Relaxed structures: WMo

In WMo, every W atom was replaced by Co, Nb or Ta. Each began in the structure of WMo, and the atoms and the lattice relaxed within its symmetry.

CoMo (Pm-3m), held on the lattice of WMo, spin-polarized, relaxed in PBEsol (Quantum ESPRESSO):
{"group": "Pm-3m", "cell": {"a": 3.14}, "sites": [["Co", "1b", 0.5, 0.5, 0.5], ["Mo", "1a", 0, 0, 0]]}
